Relaxed structures: Fe4Al3

Films of Fe4Al3 were cut with (001) or (101) faces. Each has the bulk's composition, and bare surfaces. Indices refer to the conventional cell of the ordered crystal (I4/mmm). On the cubic axes of the simpler crystal in which Al and Fe aren't told apart, (001) is of the type {100} and (101) is of the type {710}. The in-plane lattice was held at the bulk's, and all atoms relaxed.

Fe4Al3 (I4/mmm), spin-polarized, relaxed in r2SCAN:
{"group": "I4/mmm", "cell": {"a": 3.028, "c": 19.42}, "sites": [["Al", "2a", 0, 0, 0], ["Al", "4e", 0, 0, 0.2938], ["Fe", "4e", 0, 0, 0.1364], ["Fe", "4e", 0, 0, 0.4274]]}

The (001) surface of Fe4Al3 (I4/mmm), 9.8 Å film, spin-polarized, relaxed in r2SCAN:
7
Lattice="3.0285 0 0 0 3.0285 0 0 0 21.0278" pbc="T T F"
Al 0 0 6.557
Fe 1.514 1.514 7.843
Fe 0 0 9.141
Al 1.514 1.514 10.514
Fe 0 0 11.887
Fe 1.514 1.514 13.184
Al 0 0 14.471

The (001) surface of Fe4Al3 (I4/mmm), 9.8 Å film, spin-polarized, relaxed in PBEsol:
7
Lattice="2.9407 0 0 0 2.9407 0 0 0 21.0278" pbc="T T F"
Al 0 0 6.498
Fe 1.47 1.47 7.805
Fe 0 0 9.092
Al 1.47 1.47 10.514
Fe 0 0 11.936
Fe 1.47 1.47 13.222
Al 0 0 14.53

The (101) surface of Fe4Al3 (I4/mmm), 8.7 Å film, spin-polarized, relaxed in r2SCAN:
21
Lattice="3.0285 0 0 -1.5143 9.825 0 0 0 21.3087" pbc="T T F"
Fe 1.514 1.368 6.499
Al 1.514 3.904 6.84
Fe 1.514 6.822 7.297
Al 1.514 9.422 7.616
Fe 0 2.26 8.093
Al 0 5.235 8.599
Fe 0 7.79 8.91
Fe 1.514 0.759 9.373
Al 1.514 3.327 9.793
Fe 1.514 6.345 10.27
Al 1.514 8.964 10.654
Fe 0 1.758 11.039
Al 0 4.776 11.516
Fe 0 7.343 11.936
Fe 1.514 0.312 12.398
Al 1.514 2.867 12.71
Fe 1.514 5.842 13.216
Al 1.514 8.505 13.693
Fe 0 1.28 14.012
Al 0 4.198 14.469
Fe 0 6.734 14.81

The (101) surface of Fe4Al3 (I4/mmm), 8.7 Å film, spin-polarized, relaxed in PBEsol:
21
Lattice="2.9407 0 0 -1.4703 9.9407 0 0 0 21.3087" pbc="T T F"
Fe 1.47 1.371 6.722
Al 1.47 3.987 6.824
Fe 1.47 6.828 7.461
Al 1.47 9.461 7.622
Fe 0 2.38 8.142
Al 0 5.287 8.664
Fe 0 7.893 8.949
Fe 1.47 0.746 9.332
Al 1.47 3.316 9.828
Fe 1.47 6.433 10.304
Al 1.47 9.069 10.654
Fe 0 1.764 11.005
Al 0 4.882 11.48
Fe 0 7.452 11.977
Fe 1.47 0.305 12.36
Al 1.47 2.911 12.644
Fe 1.47 5.818 13.166
Al 1.47 8.677 13.687
Fe 0 1.369 13.848
Al 0 4.21 14.484
Fe 0 6.826 14.587
